Relaxed structures: Cu2CdSiSe4

In Cu2CdSiSe4, one Cd atom in 4 was replaced by Nb, Ru or Ta. All runs used one cell of 32 atoms, in which the atoms and the lattice relaxed.

Nb substituting for Cd in Cu2CdSiSe4 (Pmn21), 1 in 4, spin-polarized, relaxed in r2SCAN:
32
Lattice="0 6.7975 6.5418 0 -6.821 6.5662 8.0106 -0.0117 6.554" pbc="T T T"
Se 0 2.423 2.628
Si 0 -2.198 3.212
Cu 1.953 1.204 3.323
Se 0 -2.057 5.516
Se 0 4.707 5.582
Se 2.12 1.072 5.704
Se 3.989 -2.414 5.917
Nb 0 2.336 6.404
Cd 0 -4.491 6.535
Cu 1.997 -1.206 6.548
Si 4.028 2.171 6.519
Cu 6 -1.221 6.562
Se 3.979 -4.83 8.831
Se 4.031 1.98 8.819
Se 1.838 -1.066 8.945
Se 6.183 -1.065 8.964
Se 0 2.403 9.01
Se 1.827 5.744 8.952
Cd 4.008 -2.379 9.811
Si 0 -2.164 9.784
Cu 1.953 1.216 9.791
Cd 4.002 4.431 9.799
Cu 6.058 1.192 9.877
Se 5.838 -5.79 12.205
Se 2.173 1.019 12.193
Se 5.891 1.06 12.258
Se 4.022 -2.425 12.471
Cu 2.011 -1.233 13.116
Cu 6.014 -1.218 13.102
Si 3.982 2.159 13.073
Se 6.172 -1.078 15.499
Cu 6.058 1.205 16.345

Nb substituting for Cd in Cu2CdSiSe4 (Pmn21), 1 in 4, spin-polarized, relaxed in PBEsol:
32
Lattice="0 6.7405 6.4888 0 -6.7686 6.5181 7.9545 -0.0141 6.5035" pbc="T T T"
Se 0 2.384 2.61
Si 0 -2.186 3.178
Cu 1.933 1.198 3.304
Se 0 -2.028 5.492
Se 0 4.654 5.568
Se 2.089 1.044 5.657
Se 3.962 -2.369 5.873
Nb 0 2.294 6.323
Cd 0 -4.447 6.489
Cu 1.985 -1.205 6.501
Cu 5.957 -1.212 6.515
Si 4.009 2.151 6.475
Se 3.952 -4.805 8.798
Se 4.003 1.95 8.783
Se 1.846 -1.044 8.869
Se 6.124 -1.04 8.89
Se 0 2.354 8.885
Se 1.831 5.715 8.876
Cd 3.984 -2.365 9.74
Si 0 -2.142 9.709
Cu 1.925 1.21 9.709
Cd 3.971 4.39 9.725
Cu 6.021 1.184 9.808
Se 5.824 -5.766 12.098
Se 2.131 0.989 12.083
Se 5.865 1.03 12.161
Se 3.993 -2.383 12.377
Cu 1.997 -1.226 13.018
Cu 5.97 -1.219 13.004
Si 3.946 2.137 12.978
Se 6.109 -1.058 15.373
Cu 6.029 1.196 16.213

Nb substituting for Cd in Cu2CdSiSe4 (Pmn21), 1 in 4, spin-polarized, relaxed in HSE06:
32
Lattice="0 6.8576 6.5614 0 -6.8765 6.581 8.0229 -0.0094 6.5712" pbc="T T T"
Se 0 2.479 2.628
Si 0 -2.223 3.22
Cu 1.956 1.215 3.326
Se 0 -2.081 5.512
Se 0 4.741 5.572
Se 2.134 1.096 5.738
Se 3.997 -2.468 5.913
Nb 0 2.374 6.419
Cd 0 -4.505 6.545
Si 4.026 2.192 6.529
Cu 2.005 -1.223 6.568
Cu 6.001 -1.228 6.579
Se 3.989 -4.848 8.829
Se 4.034 2.019 8.819
Se 1.833 -1.09 8.992
Se 6.199 -1.09 9.005
Se 0 2.461 9.031
Se 1.824 5.777 8.996
Cd 4.015 -2.411 9.826
Si 0 -2.184 9.82
Cu 1.954 1.231 9.819
Cd 4.008 4.456 9.816
Cu 6.067 1.205 9.897
Se 5.841 -5.81 12.263
Se 2.182 1.057 12.253
Se 5.889 1.087 12.309
Se 4.026 -2.478 12.484
Cu 2.022 -1.237 13.15
Cu 6.017 -1.233 13.14
Si 3.997 2.182 13.1
Se 6.19 -1.099 15.563
Cu 6.069 1.221 16.39

Ru substituting for Cd in Cu2CdSiSe4 (Pmn21), 1 in 4, relaxed in r2SCAN:
32
Lattice="0 6.6665 6.4334 0 -6.7294 6.4986 8.1127 -0.0314 6.466" pbc="T T T"
Se 0 2.284 2.583
Si 0 -2.205 3.084
Cu 1.982 1.179 3.352
Se 0 -2 5.395
Se 0 4.353 5.59
Se 2.234 1.191 5.701
Se 4.003 -2.302 5.895
Ru 0 1.995 6.208
Cd 0 -4.406 6.442
Cu 6.152 -1.237 6.42
Si 4.178 2.169 6.443
Cu 1.977 -1.085 6.456
Se 4.098 1.887 8.727
Se 0 2.266 8.669
Se 4.014 -4.811 8.759
Se 6.266 -1.084 8.827
Se 1.847 5.614 8.795
Se 1.815 -1.136 8.881
Cu 1.929 1.208 9.599
Cd 4.069 -2.352 9.708
Si 0 -2.257 9.741
Cd 4.044 4.346 9.675
Cu 6.13 1.147 9.818
Se 5.96 -5.713 12.023
Se 2.153 0.985 11.99
Se 5.878 1.159 12.167
Se 4.11 -2.333 12.361
Cu 1.961 -1.269 12.886
Cu 6.135 -1.117 12.922
Si 3.935 2.138 12.909
Se 6.297 -1.167 15.347
Cu 6.183 1.176 16.065

Ru substituting for Cd in Cu2CdSiSe4 (Pmn21), 1 in 4, relaxed in PBEsol:
32
Lattice="0 6.6065 6.3821 0 -6.6812 6.4596 8.0446 -0.0374 6.4209" pbc="T T T"
Se 0 2.251 2.554
Si 0 -2.204 3.059
Cu 1.956 1.169 3.332
Se 0 -1.968 5.375
Se 0 4.299 5.58
Se 2.196 1.17 5.66
Se 3.978 -2.259 5.856
Ru 0 1.966 6.162
Cd 0 -4.355 6.401
Cu 6.105 -1.227 6.382
Cu 1.966 -1.082 6.412
Si 4.155 2.147 6.392
Se 0 2.2 8.584
Se 3.977 -4.798 8.722
Se 4.067 1.846 8.683
Se 1.848 5.575 8.726
Se 1.821 -1.121 8.808
Se 6.197 -1.069 8.764
Cu 1.918 1.188 9.526
Cd 4.037 -2.354 9.645
Cd 4.008 4.29 9.606
Si 0 -2.239 9.682
Cu 6.088 1.131 9.752
Se 5.938 -5.697 11.927
Se 2.106 0.947 11.888
Se 5.849 1.133 12.081
Se 4.066 -2.296 12.277
Cu 1.94 -1.264 12.803
Cu 6.078 -1.12 12.833
Si 3.89 2.11 12.812
Se 6.224 -1.159 15.228
Cu 6.126 1.15 15.947

Ru substituting for Cd in Cu2CdSiSe4 (Pmn21), 1 in 4, relaxed in HSE06:
32
Lattice="0 6.7183 6.4563 0 -6.7713 6.5109 8.1519 -0.0265 6.4836" pbc="T T T"
Se 0 2.319 2.588
Si 0 -2.213 3.076
Cu 1.993 1.19 3.359
Se 0 -2.046 5.381
Se 0 4.377 5.587
Se 2.261 1.228 5.739
Se 4.008 -2.337 5.896
Ru 0 2.022 6.215
Cu 6.163 -1.256 6.436
Cd 0 -4.445 6.452
Cu 1.974 -1.098 6.474
Si 4.197 2.201 6.468
Se 4.124 1.929 8.74
Se 0 2.328 8.683
Se 4.028 -4.816 8.767
Se 1.853 5.646 8.836
Se 1.813 -1.152 8.933
Se 6.299 -1.099 8.863
Cu 1.945 1.23 9.616
Cd 4.086 -2.366 9.725
Cd 4.066 4.379 9.698
Si 0 -2.277 9.77
Cu 6.159 1.163 9.843
Se 2.185 1.022 12.045
Se 5.967 -5.723 12.073
Se 5.891 1.202 12.222
Se 4.144 -2.363 12.379
Cu 1.989 -1.282 12.92
Cu 6.178 -1.124 12.958
Si 3.955 2.175 12.951
Se 6.339 -1.179 15.416
Cu 6.207 1.203 16.1

Ta substituting for Cd in Cu2CdSiSe4 (Pmn21), 1 in 4, spin-polarized, relaxed in r2SCAN:
32
Lattice="0 6.8011 6.5491 0 -6.8222 6.571 8.0047 -0.0105 6.56" pbc="T T T"
Se 0 2.423 2.605
Si 0 -2.189 3.213
Cu 1.944 1.207 3.325
Se 0 -2.065 5.516
Se 0 4.689 5.592
Se 2.072 1.092 5.715
Se 3.978 -2.408 5.926
Ta 0 2.349 6.434
Cd 0 -4.505 6.518
Si 4.022 2.175 6.529
Cu 1.987 -1.197 6.553
Cu 5.993 -1.226 6.572
Se 3.975 -4.828 8.843
Se 4.03 1.984 8.832
Se 1.838 -1.066 8.952
Se 6.175 -1.061 8.973
Se 0 2.405 9.012
Se 1.829 5.751 8.962
Cd 4.004 -2.379 9.827
Si 0 -2.172 9.777
Cu 1.955 1.214 9.801
Cd 4 4.433 9.816
Cu 6.061 1.196 9.885
Se 5.826 -5.801 12.211
Se 2.179 1.011 12.2
Se 5.933 1.081 12.275
Se 4.027 -2.419 12.486
Cu 2.012 -1.237 13.132
Cu 6.018 -1.207 13.113
Si 3.983 2.164 13.089
Se 6.167 -1.076 15.512
Cu 6.05 1.203 16.361

Ta substituting for Cd in Cu2CdSiSe4 (Pmn21), 1 in 4, spin-polarized, relaxed in PBEsol:
32
Lattice="0 6.7426 6.4954 0 -6.7688 6.5226 7.958 -0.0131 6.509" pbc="T T T"
Se 0 2.387 2.586
Si 0 -2.181 3.18
Cu 1.926 1.209 3.306
Se 0 -2.037 5.495
Se 0 4.642 5.579
Se 2.049 1.059 5.668
Se 3.956 -2.361 5.885
Ta 0 2.302 6.334
Cd 0 -4.464 6.469
Cu 1.976 -1.203 6.507
Cu 5.956 -1.223 6.529
Si 4.014 2.154 6.487
Se 3.954 -4.8 8.816
Se 4.004 1.956 8.802
Se 1.85 -1.044 8.875
Se 6.126 -1.032 8.902
Se 0 2.348 8.861
Se 1.832 5.724 8.888
Si 0 -2.144 9.702
Cu 1.924 1.206 9.716
Cd 3.97 4.396 9.744
Cd 3.988 -2.36 9.758
Cu 6.032 1.196 9.815
Se 5.824 -5.778 12.101
Se 2.134 0.978 12.088
Se 5.909 1.046 12.177
Se 4.002 -2.374 12.394
Cu 2.002 -1.236 13.038
Cu 5.982 -1.216 13.016
Si 3.944 2.141 12.996
Se 6.108 -1.057 15.384
Cu 6.034 1.193 16.225

Ta substituting for Cd in Cu2CdSiSe4 (Pmn21), 1 in 4, spin-polarized, relaxed in HSE06:
32
Lattice="0 6.8554 6.5649 0 -6.8794 6.5897 8.0204 -0.012 6.5773" pbc="T T T"
Se 0 2.478 2.6
Si 0 -2.217 3.218
Cu 1.944 1.218 3.33
Se 0 -2.097 5.51
Se 0 4.722 5.582
Se 2.082 1.112 5.75
Se 3.986 -2.465 5.925
Ta 0 2.387 6.44
Cd 0 -4.525 6.528
Si 4.019 2.192 6.54
Cu 1.992 -1.22 6.575
Cu 5.993 -1.236 6.591
Se 3.984 -4.851 8.845
Se 4.036 2.016 8.833
Se 1.835 -1.093 8.999
Se 6.193 -1.092 9.017
Se 0 2.454 9.03
Se 1.827 5.776 9.004
Cd 4.012 -2.417 9.844
Si 0 -2.194 9.813
Cu 1.956 1.225 9.828
Cd 4.009 4.451 9.832
Cu 6.076 1.206 9.907
Se 5.827 -5.827 12.271
Se 2.194 1.04 12.259
Se 5.939 1.1 12.328
Se 4.034 -2.477 12.502
Si 4.001 2.18 13.117
Cu 2.027 -1.248 13.169
Cu 6.028 -1.232 13.152
Se 6.185 -1.105 15.576
Cu 6.064 1.213 16.405
